Relaxed structures: WMoTe4

A uniaxial stress strained WMoTe4 along [010]. Positive strain is tensile. Indices refer to the conventional cell of the ordered crystal (P21/m). The atoms and the rest of the lattice relaxed, so that the only stress is the imposed one.

WMoTe4 (P21/m), relaxed in r2SCAN+D3(BJ) (VASP):
{"group": "P2_1/m", "cell": {"a": 6.296, "b": 3.498, "c": 14.129, "beta": 92.71}, "sites": [["Mo", "2e", 0.3206, 0.75, 0.507], ["Te", "2e", 0.0615, 0.25, 0.3972], ["Te", "2e", 0.0937, 0.75, 0.1472], ["Te", "2e", 0.415, 0.75, 0.8974], ["Te", "2e", 0.4351, 0.25, 0.6453], ["W", "2e", 0.1786, 0.25, 0.0078]]}

WMoTe4 (P21/m), -1.2% uniaxial strain along [010], relaxed in r2SCAN+D3(BJ) (VASP):
{"group": "P2_1/m", "cell": {"a": 6.311, "b": 3.457, "c": 14.253, "beta": 93.23}, "sites": [["Mo", "2e", 0.3201, 0.75, 0.5065], ["Te", "2e", 0.0575, 0.25, 0.3969], ["Te", "2e", 0.0964, 0.75, 0.1463], ["Te", "2e", 0.4146, 0.75, 0.8973], ["Te", "2e", 0.4381, 0.25, 0.6444], ["W", "2e", 0.1791, 0.25, 0.0074]]}

WMoTe4 (P21/m), -1.2% uniaxial strain along [010], relaxed in PBE+D3(BJ) (VASP):
{"group": "P2_1/m", "cell": {"a": 6.317, "b": 3.44, "c": 13.494, "beta": 94.33}, "sites": [["Mo", "2e", 0.3195, 0.75, 0.5062], ["Te", "2e", 0.0518, 0.25, 0.3931], ["Te", "2e", 0.0987, 0.75, 0.1562], ["Te", "2e", 0.4102, 0.75, 0.8928], ["Te", "2e", 0.4445, 0.25, 0.6532], ["W", "2e", 0.1796, 0.25, 0.0083]]}

WMoTe4 (P21/m), -2.4% uniaxial strain along [010], relaxed in r2SCAN+D3(BJ) (VASP):
{"group": "P2_1/m", "cell": {"a": 6.332, "b": 3.415, "c": 14.335, "beta": 93.92}, "sites": [["Mo", "2e", 0.3194, 0.75, 0.5059], ["Te", "2e", 0.0529, 0.25, 0.3966], ["Te", "2e", 0.0999, 0.75, 0.1459], ["Te", "2e", 0.4134, 0.75, 0.897], ["Te", "2e", 0.4423, 0.25, 0.6438], ["W", "2e", 0.1796, 0.25, 0.007]]}

WMoTe4 (P21/m), -2.4% uniaxial strain along [010], relaxed in PBE+D3(BJ) (VASP):
{"group": "P2_1/m", "cell": {"a": 6.329, "b": 3.398, "c": 13.66, "beta": 94.7}, "sites": [["Mo", "2e", 0.3185, 0.75, 0.5058], ["Te", "2e", 0.0486, 0.25, 0.3928], ["Te", "2e", 0.1005, 0.75, 0.1548], ["Te", "2e", 0.4102, 0.75, 0.8927], ["Te", "2e", 0.4472, 0.25, 0.6517], ["W", "2e", 0.1802, 0.25, 0.008]]}

WMoTe4 (P21/m), -3.6% uniaxial strain along [010], relaxed in r2SCAN+D3(BJ) (VASP):
{"group": "P2_1/m", "cell": {"a": 6.361, "b": 3.373, "c": 14.419, "beta": 94.24}, "sites": [["Mo", "2e", 0.318, 0.75, 0.5053], ["Te", "2e", 0.05, 0.25, 0.3962], ["Te", "2e", 0.1013, 0.75, 0.1454], ["Te", "2e", 0.4137, 0.75, 0.8969], ["Te", "2e", 0.445, 0.25, 0.6431], ["W", "2e", 0.1799, 0.25, 0.0066]]}

WMoTe4 (P21/m), -3.6% uniaxial strain along [010], relaxed in PBE+D3(BJ) (VASP):
{"group": "P2_1/m", "cell": {"a": 6.342, "b": 3.356, "c": 13.862, "beta": 94.98}, "sites": [["Mo", "2e", 0.3176, 0.75, 0.5053], ["Te", "2e", 0.0454, 0.25, 0.3923], ["Te", "2e", 0.1027, 0.75, 0.153], ["Te", "2e", 0.4108, 0.75, 0.8925], ["Te", "2e", 0.4494, 0.25, 0.6498], ["W", "2e", 0.1808, 0.25, 0.0073]]}

WMoTe4 (P21/m), -3.6% uniaxial strain along [010], other dimensions held, relaxed in r2SCAN+D3(BJ) (VASP) (doubtful):
{"group": "P2_1/m", "cell": {"a": 6.295, "b": 3.373, "c": 14.123, "beta": 92.39}, "sites": [["Mo", "2e", 0.3185, 0.75, 0.5059], ["Te", "2e", 0.0583, 0.25, 0.3948], ["Te", "2e", 0.0911, 0.75, 0.1486], ["Te", "2e", 0.4207, 0.75, 0.8952], ["Te", "2e", 0.4351, 0.25, 0.6464], ["W", "2e", 0.1794, 0.25, 0.0069]]}

WMoTe4 (P21/m), -3.6% uniaxial strain along [010], other dimensions held, relaxed in PBE+D3(BJ) (VASP):
{"group": "P2_1/m", "cell": {"a": 6.302, "b": 3.356, "c": 13.403, "beta": 93.99}, "sites": [["Mo", "2e", 0.318, 0.75, 0.5057], ["Te", "2e", 0.0503, 0.25, 0.3912], ["Te", "2e", 0.0961, 0.75, 0.1579], ["Te", "2e", 0.4136, 0.75, 0.8909], ["Te", "2e", 0.4449, 0.25, 0.6548], ["W", "2e", 0.1805, 0.25, 0.0079]]}
